Relaxed structures: SnGe

Films of SnGe with (100) faces were cut to different thicknesses. Each has the bulk's composition, and bare surfaces. The in-plane lattice was held at the bulk's, and all atoms relaxed.

SnGe (Fmmm), relaxed in PBE (GPAW):
{"group": "Fmmm", "cell": {"a": 5.479, "b": 6.096, "c": 11.49}, "sites": [["Ge", "8h", 0, 0.2132, 0.5], ["Sn", "8i", 0, 0, 0.1964]]}

The (100) surface of SnGe (Fmmm), 5.5 Å film, relaxed in PBE (GPAW):
8
Lattice="6.0962 0 0 -3.0481 5.7448 0 0 0 15.7458" pbc="T T F"
Sn 4.572 0.639 6.485
Sn -1.524 5.105 6.485
Ge 0.23 2.872 6.632
Ge 2.818 2.872 6.632
Ge -0.23 2.872 9.114
Ge 3.278 2.872 9.114
Sn 1.524 0.639 9.261
Sn 1.524 5.105 9.261

The (100) surface of SnGe (Fmmm), 8.2 Å film, relaxed in PBE (GPAW):
12
Lattice="6.0962 0 0 -3.0481 5.7448 0 0 0 18.4916" pbc="T T F"
Sn 4.572 0.647 6.386
Sn -1.524 5.098 6.386
Ge 0.224 2.872 6.694
Ge 2.824 2.872 6.694
Sn 1.524 0.552 9.246
Ge -0.247 2.872 9.246
Ge 3.295 2.872 9.246
Sn 1.524 5.192 9.246
Ge 0.224 2.872 11.797
Ge 2.824 2.872 11.797
Sn 4.572 0.647 12.105
Sn -1.524 5.098 12.105

The (100) surface of SnGe (Fmmm), 11.0 Å film, relaxed in PBE (GPAW):
16
Lattice="6.0962 0 0 -3.0481 5.7448 0 0 0 21.2375" pbc="T T F"
Sn 4.572 0.626 6.298
Sn -1.524 5.119 6.298
Ge 0.226 2.872 6.744
Ge 2.822 2.872 6.744
Sn 1.524 0.549 9.122
Sn 1.524 5.196 9.122
Ge -0.224 2.872 9.306
Ge 3.272 2.872 9.306
Ge 0.224 2.872 11.931
Ge 2.824 2.872 11.931
Sn 4.572 0.549 12.116
Sn -1.524 5.196 12.116
Ge -0.226 2.872 14.494
Ge 3.274 2.872 14.494
Sn 1.524 0.626 14.939
Sn 1.524 5.119 14.939
